Relaxed structures: Ba3In2Ge2

Films of Ba3In2Ge2 with (100) faces were cut to different thicknesses. Each has the bulk's composition, and bare surfaces. Indices refer to the conventional cell of the ordered crystal (Immm). The in-plane lattice was held at the bulk's, and all atoms relaxed.

The (100) surface of Ba3In2Ge2 (Immm), 4.5 Å film, relaxed in r2SCAN:
14
Lattice="20.7643 0 0 0 5.1711 0 0 0 15.2341" pbc="T T F"
In 1.419 2.586 5.656
In 19.346 2.586 5.656
Ba 4.179 0 6.226
Ba 16.585 0 6.226
Ba 10.382 2.586 7.107
Ge 7.56 0 7.404
Ge 13.205 0 7.404
Ge 2.822 2.586 7.831
Ge 17.942 2.586 7.831
Ba 0 0 8.127
Ba 6.203 2.586 9.008
Ba 14.562 2.586 9.008
In 8.963 0 9.578
In 11.801 0 9.578

The (100) surface of Ba3In2Ge2 (Immm), 4.5 Å film, relaxed in PBEsol:
14
Lattice="20.6 0 0 0 5.0458 0 0 0 15.2341" pbc="T T F"
In 1.404 2.523 5.693
In 19.196 2.523 5.693
Ba 4.141 0 6.249
Ba 16.459 0 6.249
Ba 10.3 2.523 7.087
Ge 7.5 0 7.36
Ge 13.1 0 7.36
Ge 2.8 2.523 7.874
Ge 17.8 2.523 7.874
Ba 0 0 8.147
Ba 6.159 2.523 8.985
Ba 14.441 2.523 8.985
In 8.896 0 9.541
In 11.704 0 9.541

The (100) surface of Ba3In2Ge2 (Immm), 6.7 Å film, relaxed in r2SCAN:
21
Lattice="20.7643 0 0 0 5.1711 0 0 0 17.4681" pbc="T T F"
Ba 10.382 2.586 6.362
Ba 4.06 0 6.52
Ba 16.705 0 6.52
Ge 7.445 0 6.691
Ge 13.32 0 6.691
In 1.456 2.586 6.68
In 19.308 2.586 6.68
Ba 0 0 8.734
In 9.053 0 8.734
In 11.711 0 8.734
Ge 3.282 2.586 8.734
Ba 6.636 2.586 8.734
Ba 14.128 2.586 8.734
Ge 17.483 2.586 8.734
Ge 7.445 0 10.778
Ge 13.32 0 10.778
In 1.456 2.586 10.788
In 19.308 2.586 10.788
Ba 4.06 0 10.949
Ba 16.705 0 10.949
Ba 10.382 2.586 11.106

The (100) surface of Ba3In2Ge2 (Immm), 6.7 Å film, relaxed in PBEsol:
21
Lattice="20.6 0 0 0 5.0458 0 0 0 17.4681" pbc="T T F"
Ba 10.3 2.523 6.399
Ba 4.034 0 6.553
Ba 16.566 0 6.553
Ge 7.377 0 6.696
Ge 13.223 0 6.696
In 1.45 2.523 6.689
In 19.15 2.523 6.689
Ba 0 0 8.734
In 8.979 0 8.734
In 11.621 0 8.734
Ge 3.267 2.523 8.734
Ba 6.578 2.523 8.734
Ba 14.022 2.523 8.734
Ge 17.333 2.523 8.734
Ge 7.377 0 10.772
Ge 13.223 0 10.772
In 1.45 2.523 10.779
In 19.15 2.523 10.779
Ba 4.034 0 10.915
Ba 16.566 0 10.915
Ba 10.3 2.523 11.069

The (100) surface of Ba3In2Ge2 (Immm), 8.9 Å film, relaxed in r2SCAN:
28
Lattice="20.7643 0 0 0 5.1711 0 0 0 19.7022" pbc="T T F"
In 1.483 2.586 5.811
In 19.282 2.586 5.811
Ba 4.232 0 6.227
Ba 16.533 0 6.227
Ba 10.382 2.586 6.767
Ge 7.581 0 7.106
Ge 13.183 0 7.106
Ba 0 0 8.108
Ge 2.984 2.586 8.146
Ge 17.781 2.586 8.146
Ba 6.514 2.586 9.052
Ba 14.25 2.586 9.052
In 8.982 0 9.296
In 11.782 0 9.296
In 1.4 2.586 10.406
In 19.365 2.586 10.406
Ba 3.868 0 10.65
Ba 16.896 0 10.65
Ge 7.399 0 11.556
Ge 13.366 0 11.556
Ba 10.382 2.586 11.594
Ge 2.801 2.586 12.596
Ge 17.964 2.586 12.596
Ba 0 0 12.935
Ba 6.151 2.586 13.475
Ba 14.614 2.586 13.475
In 8.9 0 13.891
In 11.865 0 13.891

The (100) surface of Ba3In2Ge2 (Immm), 8.9 Å film, relaxed in PBEsol:
28
Lattice="20.6 0 0 0 5.0458 0 0 0 19.7022" pbc="T T F"
In 1.467 2.523 5.889
In 19.133 2.523 5.889
Ba 4.241 0 6.274
Ba 16.359 0 6.274
Ba 10.3 2.523 6.914
Ge 7.512 0 7.197
Ge 13.088 0 7.197
Ba 0 0 8.089
Ge 3.042 2.523 8.16
Ge 17.558 2.523 8.16
Ba 6.451 2.523 9.128
Ba 14.149 2.523 9.128
In 8.915 0 9.385
In 11.685 0 9.385
In 1.385 2.523 10.317
In 19.215 2.523 10.317
Ba 3.849 0 10.574
Ba 16.751 0 10.574
Ge 7.258 0 11.542
Ge 13.342 0 11.542
Ba 10.3 2.523 11.613
Ge 2.788 2.523 12.505
Ge 17.812 2.523 12.505
Ba 0 0 12.788
Ba 6.059 2.523 13.428
Ba 14.541 2.523 13.428
In 8.833 0 13.813
In 11.767 0 13.813
